Relaxed structures: HfTe3

In HfTe3, one Hf atom in 8 was replaced by Ti, Zr or Nb. All runs used one cell of 32 atoms, in which the atoms and the lattice relaxed.

HfTe3 (P21/m), relaxed in r2SCAN+D3(BJ):
{"group": "P2_1/m", "cell": {"a": 5.881, "b": 3.913, "c": 10.183, "beta": 97.87}, "sites": [["Hf", "2e", 0.2109, 0.25, 0.333], ["Te", "2e", 0.0715, 0.25, 0.829], ["Te", "2e", 0.2632, 0.75, 0.5509], ["Te", "2e", 0.4099, 0.75, 0.1652]]}

HfTe3 (P21/m), relaxed in HSE06+D3(BJ):
{"group": "P2_1/m", "cell": {"a": 5.762, "b": 3.827, "c": 9.824, "beta": 98.4}, "sites": [["Hf", "2e", 0.2077, 0.25, 0.3286], ["Te", "2e", 0.0821, 0.25, 0.8377], ["Te", "2e", 0.2646, 0.75, 0.5554], ["Te", "2e", 0.407, 0.75, 0.1544]]}

Ti substituting for Hf in HfTe3 (P21/m), 1 in 8, relaxed in r2SCAN+D3(BJ):
32
Lattice="5.879 7.7869 0.0031 5.879 -7.7869 0.0031 -4.4796 0 -10.0671" pbc="T T T"
Te 3.556 -2.977 -8.359
Te -2.323 1.03 -8.362
Te 0.75 0.954 -8.364
Te 3.569 0.957 -8.42
Te 0.75 4.886 -8.364
Te 3.569 4.883 -8.42
Te 0.763 -2.981 -8.295
Te 6.642 1.034 -8.292
Ti 2.177 -4.867 -6.701
Hf 2.175 -0.991 -6.701
Hf 2.172 2.92 -6.726
Hf 2.175 6.831 -6.701
Te 5.099 -4.867 -5.555
Te -0.775 -0.972 -5.554
Te 5.104 -0.974 -5.55
Te 5.102 2.92 -5.555
Te 2.177 -2.97 -4.547
Te 2.176 0.977 -4.526
Te 8.056 1.024 -4.544
Te 2.176 4.863 -4.526
Hf 5.105 0.977 -3.351
Hf 5.105 4.863 -3.351
Hf 5.105 -6.808 -3.349
Hf 5.105 -2.926 -3.349
Te 3.696 -4.867 -1.656
Te 6.542 -4.867 -1.705
Te 0.67 -0.977 -1.726
Te 3.688 -0.978 -1.668
Te 6.549 -0.97 -1.723
Te 9.567 -0.969 -1.665
Te 3.696 2.92 -1.656
Te 6.541 2.92 -1.714

Ti substituting for Hf in HfTe3 (P21/m), 1 in 8, relaxed in rVV10:
32
Lattice="6.0028 7.8685 0.0186 6.0028 -7.8685 0.0186 -4.6002 0 -10.1855" pbc="T T T"
Te 3.635 -3.008 -8.455
Te -2.368 1.04 -8.474
Te 0.751 0.965 -8.464
Te 3.649 0.967 -8.512
Te 0.751 4.937 -8.464
Te 3.649 4.934 -8.512
Te 0.766 -3.011 -8.4
Te 6.768 1.044 -8.382
Ti 2.214 -4.918 -6.787
Hf 2.212 -1.003 -6.784
Hf 2.209 2.951 -6.807
Hf 2.212 6.904 -6.784
Te 5.194 -4.918 -5.602
Te -0.805 -0.982 -5.617
Te 5.198 -0.985 -5.598
Te 5.194 2.951 -5.602
Te 2.208 -3.001 -4.587
Te 2.207 0.986 -4.564
Te 8.211 1.034 -4.569
Te 2.207 4.915 -4.564
Hf 5.194 -6.879 -3.359
Hf 5.194 -2.957 -3.359
Hf 5.194 0.987 -3.361
Hf 5.194 4.914 -3.361
Te 6.66 -4.918 -1.69
Te 0.662 -0.987 -1.726
Te 3.747 -0.988 -1.655
Te 6.665 -0.98 -1.708
Te 6.659 2.951 -1.7
Te 3.752 -4.918 -1.646
Te 9.75 -0.979 -1.636
Te 3.751 2.951 -1.646

Ti substituting for Hf in HfTe3 (P21/m), 1 in 8, relaxed in HSE06+D3(BJ):
32
Lattice="5.7556 7.6162 -0.0143 5.7556 -7.6162 -0.0143 -4.3558 0 -9.6812" pbc="T T T"
Te 3.502 -2.919 -8.163
Te 3.518 0.937 -8.223
Te 3.518 4.776 -8.223
Te 0.726 -2.923 -8.071
Te 0.711 0.934 -8.138
Te -2.254 1.015 -8.149
Te 6.482 1.019 -8.085
Te 0.711 4.778 -8.138
Ti 2.138 -4.76 -6.506
Hf 2.139 -0.969 -6.503
Hf 2.137 2.856 -6.526
Hf 2.139 6.681 -6.503
Te 4.99 -4.76 -5.415
Te -0.743 -0.951 -5.391
Te 5.012 -0.953 -5.406
Te 5.028 2.856 -5.413
Te 7.902 1.007 -4.363
Te 2.147 -2.911 -4.349
Te 2.146 0.956 -4.321
Te 2.146 4.756 -4.321
Hf 5.018 -6.657 -3.198
Hf 5.018 -2.863 -3.198
Hf 5.022 0.956 -3.2
Hf 5.022 4.756 -3.2
Te 6.457 -4.76 -1.575
Te 0.708 -0.955 -1.578
Te 6.464 -0.949 -1.593
Te 6.458 2.856 -1.584
Te 3.618 -4.76 -1.496
Te 3.615 -0.956 -1.507
Te 9.371 -0.948 -1.521
Te 3.619 2.856 -1.501

Zr substituting for Hf in HfTe3 (P21/m), 1 in 8, relaxed in r2SCAN+D3(BJ):
32
Lattice="5.8821 7.8298 0.0032 5.8821 -7.8298 0.0032 -4.482 0 -10.0937" pbc="T T T"
Te 0.74 -2.919 -8.378
Te 3.579 -2.919 -8.433
Te -2.303 0.962 -8.436
Te 0.741 0.982 -8.361
Te 3.578 0.982 -8.416
Te 6.622 0.962 -8.374
Te 0.741 4.891 -8.361
Te 3.578 4.891 -8.416
Zr 2.173 -4.894 -6.738
Hf 2.174 -0.979 -6.728
Hf 2.174 2.936 -6.723
Hf 2.174 6.851 -6.728
Te 5.11 -4.894 -5.556
Te -0.777 -0.979 -5.559
Te 5.105 -0.979 -5.556
Te 5.102 2.936 -5.558
Te 2.177 -2.924 -4.519
Te 2.177 0.978 -4.526
Te 8.059 0.967 -4.516
Te 2.177 4.894 -4.526
Hf 5.108 -6.852 -3.359
Hf 5.108 -2.936 -3.359
Hf 5.109 0.979 -3.359
Hf 5.109 4.894 -3.359
Te 3.704 -4.894 -1.669
Te 6.541 -4.894 -1.722
Te 0.658 -0.979 -1.725
Te 3.706 -0.978 -1.665
Te 6.54 -0.978 -1.722
Te 9.588 -0.979 -1.661
Te 3.704 2.936 -1.668
Te 6.541 2.936 -1.723

Zr substituting for Hf in HfTe3 (P21/m), 1 in 8, relaxed in rVV10:
32
Lattice="6.0048 7.9103 0.0182 6.0048 -7.9103 0.0182 -4.6013 0 -10.211" pbc="T T T"
Te 0.746 -2.952 -8.478
Te 3.652 -2.952 -8.528
Te -2.353 0.975 -8.547
Te 0.747 0.991 -8.463
Te 3.651 0.991 -8.513
Te 6.751 0.974 -8.46
Te 0.747 4.942 -8.463
Te 3.651 4.942 -8.513
Zr 2.21 -4.944 -6.816
Hf 2.21 -0.991 -6.806
Hf 2.211 2.966 -6.803
Hf 2.21 6.923 -6.806
Te 5.202 -4.944 -5.605
Te -0.805 -0.989 -5.622
Te 5.2 -0.989 -5.604
Te 5.198 2.966 -5.606
Te 2.209 -2.957 -4.559
Te 2.209 0.988 -4.566
Te 2.209 4.944 -4.566
Te 8.214 0.979 -4.541
Hf 5.198 -6.922 -3.367
Hf 5.198 -2.966 -3.367
Hf 5.198 0.989 -3.367
Hf 5.198 4.944 -3.367
Te 3.757 -4.944 -1.659
Te 6.661 -4.944 -1.708
Te 0.655 -0.989 -1.726
Te 3.758 -0.988 -1.656
Te 6.66 -0.988 -1.708
Te 3.757 2.966 -1.658
Te 6.661 2.966 -1.708
Te 9.763 -0.989 -1.637

Zr substituting for Hf in HfTe3 (P21/m), 1 in 8, relaxed in HSE06+D3(BJ):
32
Lattice="5.7605 7.6569 -0.0151 5.7605 -7.6569 -0.0151 -4.3583 0 -9.712" pbc="T T T"
Te 0.701 -2.862 -8.152
Te 3.53 -2.862 -8.238
Te -2.23 0.948 -8.223
Te 6.461 0.948 -8.167
Te 3.53 0.958 -8.231
Te 3.53 4.784 -8.231
Te 0.701 0.958 -8.145
Te 0.701 4.785 -8.145
Zr 2.138 -4.786 -6.541
Hf 2.138 -0.958 -6.533
Hf 2.138 2.871 -6.532
Hf 2.138 6.701 -6.533
Te 5.017 -4.786 -5.414
Te -0.745 -0.957 -5.398
Te 5.015 -0.957 -5.413
Te 5.014 2.871 -5.416
Te 2.147 -2.865 -4.321
Te 2.148 0.957 -4.326
Te 7.908 0.95 -4.336
Te 2.148 4.785 -4.326
Hf 5.025 -6.7 -3.209
Hf 5.025 -2.871 -3.209
Hf 5.025 0.957 -3.209
Hf 5.025 4.785 -3.209
Te 6.46 -4.786 -1.595
Te 0.699 -0.957 -1.581
Te 6.46 -0.957 -1.596
Te 6.46 2.871 -1.596
Te 3.633 -4.786 -1.511
Te 3.635 -0.956 -1.508
Te 9.396 -0.958 -1.523
Te 3.633 2.871 -1.51

Nb substituting for Hf in HfTe3 (P21/m), 1 in 8, relaxed in r2SCAN+D3(BJ):
32
Lattice="5.8605 7.7883 0.0045 5.8605 -7.7883 0.0045 -4.4678 0 -10.0926" pbc="T T T"
Te 3.571 -2.974 -8.37
Te -2.289 1.027 -8.375
Te 0.734 0.954 -8.397
Te 3.583 0.954 -8.428
Te 0.734 4.887 -8.397
Te 3.583 4.887 -8.428
Te 0.746 -2.971 -8.345
Te 6.606 1.024 -8.34
Hf 2.167 2.921 -6.77
Nb 2.162 -4.868 -6.708
Hf 2.165 -0.988 -6.728
Hf 2.165 6.829 -6.728
Te 5.043 -4.868 -5.56
Te -0.771 -0.972 -5.556
Te 5.089 -0.975 -5.552
Te 5.135 2.921 -5.564
Te 2.164 0.985 -4.552
Te 2.164 4.856 -4.552
Te 2.162 -2.952 -4.543
Te 8.022 1.005 -4.539
Hf 5.091 0.976 -3.352
Hf 5.091 4.865 -3.352
Hf 5.087 -6.812 -3.35
Hf 5.087 -2.923 -3.35
Te 3.666 -4.868 -1.666
Te 6.52 -4.868 -1.697
Te 0.666 -0.976 -1.714
Te 3.666 -0.976 -1.673
Te 6.527 -0.971 -1.71
Te 9.526 -0.971 -1.669
Te 3.669 2.921 -1.677
Te 6.52 2.921 -1.696

Nb substituting for Hf in HfTe3 (P21/m), 1 in 8, relaxed in rVV10:
32
Lattice="5.9862 7.8816 0.0194 5.9862 -7.8816 0.0194 -4.5892 0 -10.2041" pbc="T T T"
Te 3.642 -3.009 -8.464
Te -2.344 1.039 -8.483
Te 0.745 0.965 -8.489
Te 3.654 0.965 -8.518
Te 0.745 4.946 -8.489
Te 3.654 4.946 -8.518
Te 0.758 -3.006 -8.442
Te 6.744 1.036 -8.422
Nb 2.2 -4.926 -6.779
Hf 2.203 -1.003 -6.8
Hf 2.206 2.956 -6.842
Hf 2.203 6.914 -6.8
Te 5.14 -4.926 -5.605
Te -0.8 -0.984 -5.618
Te 5.186 -0.986 -5.598
Te 5.231 2.956 -5.609
Te 2.194 -2.985 -4.579
Te 2.198 0.997 -4.588
Te 8.181 1.015 -4.56
Te 2.198 4.914 -4.588
Hf 5.178 -6.895 -3.359
Hf 5.178 -2.957 -3.359
Hf 5.183 0.987 -3.361
Hf 5.183 4.924 -3.361
Te 3.726 -4.926 -1.656
Te 6.638 -4.926 -1.685
Te 0.659 -0.987 -1.716
Te 3.726 -0.986 -1.661
Te 6.645 -0.983 -1.697
Te 3.729 2.956 -1.668
Te 6.638 2.956 -1.684
Te 9.712 -0.984 -1.642

Nb substituting for Hf in HfTe3 (P21/m), 1 in 8, relaxed in HSE06+D3(BJ):
32
Lattice="5.7455 7.6267 0.0018 5.7455 -7.6267 0.0018 -4.3758 0 -9.7265" pbc="T T T"
Te 3.516 -2.918 -8.165
Te 0.697 0.935 -8.172
Te 3.529 0.935 -8.22
Te -2.229 1.011 -8.167
Te 0.697 4.785 -8.172
Te 3.529 4.785 -8.22
Te 0.71 -2.914 -8.126
Te 6.456 1.007 -8.124
Hf 2.126 2.86 -6.561
Nb 2.119 -4.767 -6.51
Hf 2.124 -0.969 -6.526
Hf 2.124 6.69 -6.526
Te 4.942 -4.767 -5.403
Te -0.753 -0.952 -5.397
Te 4.993 -0.955 -5.395
Te 5.044 2.86 -5.408
Te 2.12 -2.895 -4.347
Te 2.124 0.963 -4.348
Te 7.866 0.988 -4.345
Te 2.124 4.757 -4.348
Hf 4.99 -6.67 -3.194
Hf 4.99 -2.864 -3.194
Hf 4.995 0.957 -3.196
Hf 4.995 4.763 -3.196
Te 6.42 -4.767 -1.552
Te 0.681 -0.957 -1.571
Te 6.426 -0.95 -1.569
Te 6.419 2.86 -1.557
Te 3.579 -4.767 -1.512
Te 3.582 -0.955 -1.514
Te 9.328 -0.951 -1.512
Te 3.583 2.86 -1.519
